Magnetic moments of YFe2Al3 (P6/mmm)

The starting structure is that of YNi2Al3 (P6/mmm), with Ni replaced by Fe.

Method
VASP relaxed the atoms and the lattice in PBE, with PBE PAW potentials (Al, Fe_pv, Y_sv), a 520 eV cutoff, Gaussian smearing of 0.1 eV and 4×4×7 k-points along the computed cell's own vectors. The spins are collinear and spin–orbit coupling is left out, so no moment has an orbital part. An atom's moment is the part within a sphere round it, so the atoms' moments needn't add up to the cell's. In a test, such moments on V to Ni lay typically 0.2 to 0.4 μB from measured ordered moments. In a test, a search of spin orders like the one below ended with antiparallel spins for three in four known antiferromagnets, and with parallel ones for seven in eight ferromagnets.

Computing times, on virtual CPUs of a shared Intel Xeon server
Method | k-points | Work | Runs | Total CPU time
PBE (VASP) | 4×4×7 | 1 cell of 18 atoms, relaxed | 5 | 7.5 h
A total includes any relaxation, mostly from another method's geometry, and further runs for band edges, spin states, other properties or references, whose cells and meshes can differ.

The PBE formation energy is against the pure elements, each relaxed by the same method, and has no fitted corrections. In a test on known compounds, such values lay typically 0.05 eV per atom from measured enthalpies, and over 0.18 in one case of ten. It doesn't show whether the crystal is stable against other compounds.

Results
Property | Method and value
Net spin moment of the 18-atom cell | PBE gives 8.71 μB
Formation energy | PBE gives −0.350 eV/atom
Volume | PBE gives 16.29 Å³ per atom

In PBE the state given has parallel spins, and no gap or one of under 0.1 eV. Its spins started with sizes of 3 μB on Fe. The crystal was first relaxed from a start with parallel spins, and two other patterns of signs were then tried at that geometry. The first state is the one given. The nearest other had antiparallel spins that cancel, and lay 76 meV per atom of Fe above it. An order that wasn't tried may lie lower. The relaxation kept the symmetry of the atoms and their starting spins. Any distortions of under 0.02 Å were then averaged out.

Structure
The crystal is hexagonal (P6/mmm). Its 18-atom cell in fractional coordinates:
a, b, c = 9.073, 9.073, 4.112 Å; α, β, γ = 90°, 90°, 120°
Al 0 0.2929 0.5
Al 0 0.5 0
Al 0.5 0.5 0
Al 0.5 0 0
Al 0.7071 0 0.5
Al 0.7071 0.7071 0.5
Al 0.2929 0 0.5
Al 0 0.7071 0.5
Al 0.2929 0.2929 0.5
Fe 0.8178 0.1822 0
Fe 0.8178 0.6356 0
Fe 0.1822 0.8178 0
Fe 0.6356 0.8178 0
Fe 0.3644 0.1822 0
Fe 0.1822 0.3644 0
Y 0.3333 0.6667 0.5
Y 0.6667 0.3333 0.5
Y 0 0 0

Spin moments in μB, in the same order of atoms:
PBE: −0.02 −0.02 −0.02 −0.02 −0.02 −0.02 −0.02 −0.02 −0.02 1.60 1.60 1.60 1.60 1.60 1.60 −0.08 −0.08 −0.22